Relaxed structures: Y2O3

In Y2O3, one Y atom in 12 was replaced by Rh or Er. All runs used one cell of 30 atoms, in which the atoms and the lattice relaxed.

Rh substituting for Y in Y2O3 (P-3m1), 1 in 12, relaxed in PBEsol (our DFT code):
{"group": "P31m", "cell": {"a": 6.24, "c": 11.579}, "sites": [["O", "1a", 0, 0, 0.3965], ["O", "1a", 0, 0, 0.8199], ["O", "2b", "1/3", "2/3", 0.3097], ["O", "2b", "1/3", "2/3", 0.8286], ["O", "3c", 0, 0.3226, 0.0038], ["O", "3c", 0, 0.3778, 0.4995], ["O", "3c", 0, 0.675, 0.6781], ["O", "3c", 0, 0.7085, 0.1713], ["Rh", "1a", 0, 0, 0.0895], ["Y", "1a", 0, 0, 0.6141], ["Y", "2b", "1/3", "2/3", 0.1224], ["Y", "2b", "1/3", "2/3", 0.6242], ["Y", "3c", 0, 0.6629, 0.3743], ["Y", "3c", 0, 0.6751, 0.8764]]}

Rh substituting for Y in Y2O3 (P-3m1), 1 in 12, relaxed in BEEF-vdW (VASP):
{"group": "P31m", "cell": {"a": 6.319, "c": 11.882}, "sites": [["O", "1a", 0, 0, 0.176], ["O", "1a", 0, 0, 0.6008], ["O", "2b", "1/3", "2/3", 0.1739], ["O", "2b", "1/3", "2/3", 0.6905], ["O", "3c", 0, 0.2917, 0.8267], ["O", "3c", 0, 0.323, 0.3227], ["O", "3c", 0, 0.6167, 0.5007], ["O", "3c", 0, 0.6677, 0.9966], ["Rh", "1a", 0, 0, 0.9081], ["Y", "1a", 0, 0, 0.3856], ["Y", "2b", "1/3", "2/3", 0.3768], ["Y", "2b", "1/3", "2/3", 0.8769], ["Y", "3c", 0, 0.3275, 0.1252], ["Y", "3c", 0, 0.3374, 0.6259]]}

Rh substituting for Y in Y2O3 (P-3m1), 1 in 12, relaxed in r2SCAN (VASP):
{"group": "P31m", "cell": {"a": 6.272, "c": 11.71}, "sites": [["O", "1a", 0, 0, 0.1781], ["O", "1a", 0, 0, 0.6047], ["O", "2b", "1/3", "2/3", 0.1726], ["O", "2b", "1/3", "2/3", 0.6902], ["O", "3c", 0, 0.2907, 0.8275], ["O", "3c", 0, 0.3244, 0.3223], ["O", "3c", 0, 0.6222, 0.5004], ["O", "3c", 0, 0.673, 0.9963], ["Rh", "1a", 0, 0, 0.9088], ["Y", "1a", 0, 0, 0.3863], ["Y", "2b", "1/3", "2/3", 0.3761], ["Y", "2b", "1/3", "2/3", 0.8772], ["Y", "3c", 0, 0.3265, 0.1244], ["Y", "3c", 0, 0.3371, 0.6256]]}

Er substituting for Y in Y2O3 (P-3m1), 1 in 12, spin-polarized, relaxed in PBEsol (our DFT code):
{"group": "P31m", "cell": {"a": 6.297, "c": 11.561}, "sites": [["Er", "1a", 0, 0, 0.1256], ["O", "1a", 0, 0, 0.3237], ["O", "1a", 0, 0, 0.8229], ["O", "2b", "1/3", "2/3", 0.3227], ["O", "2b", "1/3", "2/3", 0.8237], ["O", "3c", 0, 0.3335, 0], ["O", "3c", 0, 0.3338, 0.4997], ["O", "3c", 0, 0.6667, 0.6768], ["O", "3c", 0, 0.6675, 0.1761], ["Y", "1a", 0, 0, 0.6244], ["Y", "2b", "1/3", "2/3", 0.1239], ["Y", "2b", "1/3", "2/3", 0.6248], ["Y", "3c", 0, 0.6664, 0.3756], ["Y", "3c", 0, 0.6674, 0.8762]]}

Er substituting for Y in Y2O3 (P-3m1), 1 in 12, spin-polarized, relaxed in BEEF-vdW (VASP):
{"group": "P31m", "cell": {"a": 6.373, "c": 11.865}, "sites": [["Er", "1a", 0, 0, 0.8759], ["O", "1a", 0, 0, 0.1765], ["O", "1a", 0, 0, 0.6768], ["O", "2b", "1/3", "2/3", 0.1765], ["O", "2b", "1/3", "2/3", 0.6765], ["O", "3c", 0, 0.3334, 0.3233], ["O", "3c", 0, 0.3335, 0.8234], ["O", "3c", 0, 0.666, 0.9999], ["O", "3c", 0, 0.6668, 0.5], ["Y", "1a", 0, 0, 0.3751], ["Y", "2b", "1/3", "2/3", 0.3752], ["Y", "2b", "1/3", "2/3", 0.875], ["Y", "3c", 0, 0.3331, 0.6251], ["Y", "3c", 0, 0.3333, 0.1248]]}

Er substituting for Y in Y2O3 (P-3m1), 1 in 12, spin-polarized, relaxed in r2SCAN (VASP):
{"group": "P31m", "cell": {"a": 6.328, "c": 11.692}, "sites": [["Er", "1a", 0, 0, 0.1248], ["O", "1a", 0, 0, 0.3226], ["O", "1a", 0, 0, 0.8236], ["O", "2b", "1/3", "2/3", 0.323], ["O", "2b", "1/3", "2/3", 0.8236], ["O", "3c", 0, 0.3329, 0.4997], ["O", "3c", 0, 0.3341, 0.0001], ["O", "3c", 0, 0.6666, 0.6767], ["O", "3c", 0, 0.6683, 0.1764], ["Y", "1a", 0, 0, 0.6247], ["Y", "2b", "1/3", "2/3", 0.1244], ["Y", "2b", "1/3", "2/3", 0.6247], ["Y", "3c", 0, 0.6668, 0.876], ["Y", "3c", 0, 0.667, 0.3753]]}
